Monoclinic ZnCdHg6S4Te2Se2 from first principles

ZnCdHg6S4Te2Se2 was derived from CdHg3S2Te2 (Amm2; itself made from HgTe by substitution) by replacing 50% of the Te by Se in an ordered pattern, then rearranging the Se and Te atoms into a pattern of space group Imm2, then replacing 50% of the Cd by Zn in an ordered pattern.

Method
Structure relaxed by r2SCAN in the program VASP. Also run on that structure: the hybrid HSE06 (VASP). Relaxed separately: PBEsol (GPAW).

Computing times, on virtual CPUs of a shared AMD EPYC server
Method | k-points | One run
r2SCAN (VASP) | 4×4×4 | not given
r2SCAN (GPAW) | 4×4×4 | 31 min on 8 CPUs
PBEsol (GPAW) | 4×4×4 | 5.9 min on 8 CPUs
PBEsol0 (VASP) | 2×2×2 | not given
HSE06 (VASP) | 2×2×2 | not given
One run is the wall time to compute the 16-atom cell from scratch, at fixed geometry with those k-points, plus any analysis of its bands, orbitals and charges, which differs between methods.

Spin-orbit coupling is left out of the properties listed below, though the crystal holds Hg and Te. The formation energy's elemental references include the S8 molecule.

Structure
data_ZnCdHg6S4Te2Se2
_symmetry_space_group_name_H-M 'Cm'
_symmetry_Int_Tables_number 8
_cell_length_a 14.836
_cell_length_b 8.606
_cell_length_c 8.661
_cell_angle_alpha 90
_cell_angle_beta 125.21
_cell_angle_gamma 90
loop_
_atom_site_label
_atom_site_fract_x
_atom_site_fract_y
_atom_site_fract_z
S1 0.3698 0.2569 0.3703
S2 0.3874 0.2635 0.8912
Zn1 0.9891 0 0.9771
Cd1 0.9928 0 0.5039
Se1 0.6217 0 0.8509
Te1 0.6253 0 0.3793
Te2 0.118 0 0.3562
Se2 0.119 0 0.88
Hg1 0.4722 0 0.4657
Hg2 0.5064 0 0.9925
Hg3 0.2662 0.2445 0.533
Hg4 0.2543 0.2524 0.0027

Stability
At 0 K, the machine-learned potential PET-OMAD-S finds a vibration that is very soft or unstable.

Properties
Band gap (eV): r2SCAN gives 0.00, HSE06 gives 0.18, PBEsol gives 0.00
Formation energy (eV/atom): r2SCAN gives −0.313, PBEsol gives −0.278
Volume per atom (Å³): r2SCAN gives 28.23, PBEsol gives 27.57

It has no band gap in r2SCAN.